Relaxed structures: SrNiAl2

Films of SrNiAl2 were cut with (001) or (110) faces. Each has the bulk's composition, and bare surfaces. Indices refer to the conventional cell of the ordered crystal (Cmcm). The in-plane lattice was held at the bulk's, and all atoms relaxed.

The (001) surface of SrNiAl2 (Cmcm), 10.7 Å film, relaxed in r2SCAN:
12
Lattice="6.0383 0.0248 0 -1.4121 3.8559 0 0 0 22.814" pbc="T T F"
Al 1.165 2.613 6.709
Sr 4.108 3.691 7.603
Ni 2.305 0.844 7.904
Al 1.338 2.677 9.262
Al 3.432 1.257 10.06
Sr 0.507 0.186 11.407
Ni 2.313 3.033 11.407
Al 3.432 1.257 12.754
Al 1.338 2.677 13.552
Ni 2.305 0.844 14.91
Sr 4.108 3.691 15.211
Al 1.165 2.613 16.106

The (001) surface of SrNiAl2 (Cmcm), 10.7 Å film, relaxed in PBEsol:
12
Lattice="5.9297 0.0008 0 -1.402 3.8282 0 0 0 22.814" pbc="T T F"
Al 1.149 2.592 6.693
Sr 4.026 3.645 7.665
Ni 2.268 0.831 7.902
Al 1.243 2.626 9.277
Al 3.398 1.244 10.055
Sr 0.502 0.184 11.407
Ni 2.252 2.996 11.407
Al 3.398 1.244 12.759
Al 1.243 2.626 13.537
Ni 2.268 0.831 14.912
Sr 4.026 3.645 15.149
Al 1.149 2.592 16.121

The (001) surface of SrNiAl2 (Cmcm), 10.7 Å film, relaxed in r2SCAN+rVV10:
12
Lattice="6.0037 0.0175 0 -1.4086 3.8464 0 0 0 22.814" pbc="T T F"
Al 1.168 2.609 6.703
Sr 4.086 3.678 7.627
Ni 2.294 0.84 7.902
Al 1.31 2.661 9.264
Al 3.413 1.25 10.06
Sr 0.5 0.183 11.407
Ni 2.287 3.019 11.407
Al 3.413 1.25 12.754
Al 1.31 2.661 13.55
Ni 2.294 0.84 14.912
Sr 4.086 3.678 15.187
Al 1.168 2.609 16.111

The (110) surface of SrNiAl2 (Cmcm), 7.7 Å film, relaxed in r2SCAN:
16
Lattice="7.1557 0 0 0 6.0383 0 0 0 19.2612" pbc="T T F"
Sr 1.789 1.458 7.072
Sr 5.367 2.29 7.097
Al 3.971 5.228 7.577
Al 6.763 5.228 7.577
Ni 1.789 4.236 7.66
Al 0.275 3.476 9.469
Al 3.303 3.476 9.469
Ni 5.367 4.859 9.535
Ni 1.789 5.464 9.727
Al 3.853 0.808 9.792
Al 6.881 0.808 9.792
Ni 5.367 0.048 11.601
Al 0.393 5.094 11.684
Al 3.185 5.094 11.684
Sr 1.789 1.994 12.164
Sr 5.367 2.826 12.189

The (110) surface of SrNiAl2 (Cmcm), 7.7 Å film, relaxed in PBEsol:
16
Lattice="7.1288 0 0 0 5.9297 0 0 0 19.2612" pbc="T T F"
Sr 1.782 1.439 7.086
Sr 5.347 2.242 7.108
Al 3.963 5.14 7.54
Al 6.73 5.14 7.54
Ni 1.782 4.178 7.658
Al 0.28 3.416 9.47
Al 3.284 3.416 9.47
Ni 5.347 4.763 9.513
Ni 1.782 5.374 9.748
Al 3.845 0.791 9.791
Al 6.849 0.791 9.791
Ni 5.347 0.029 11.603
Al 0.398 4.997 11.721
Al 3.166 4.997 11.721
Sr 1.782 1.965 12.153
Sr 5.347 2.768 12.175

The (110) surface of SrNiAl2 (Cmcm), 7.7 Å film, relaxed in r2SCAN+rVV10:
16
Lattice="7.1361 0 0 0 6.0038 0 0 0 19.2612" pbc="T T F"
Sr 1.784 1.451 7.061
Sr 5.352 2.276 7.091
Al 3.961 5.198 7.579
Al 6.743 5.198 7.579
Ni 1.784 4.211 7.656
Al 0.276 3.452 9.469
Al 3.292 3.452 9.469
Ni 5.352 4.828 9.54
Ni 1.784 5.435 9.721
Al 3.844 0.808 9.792
Al 6.86 0.808 9.792
Ni 5.352 0.049 11.605
Al 0.393 5.065 11.682
Al 3.175 5.065 11.682
Sr 1.784 1.984 12.171
Sr 5.352 2.809 12.201
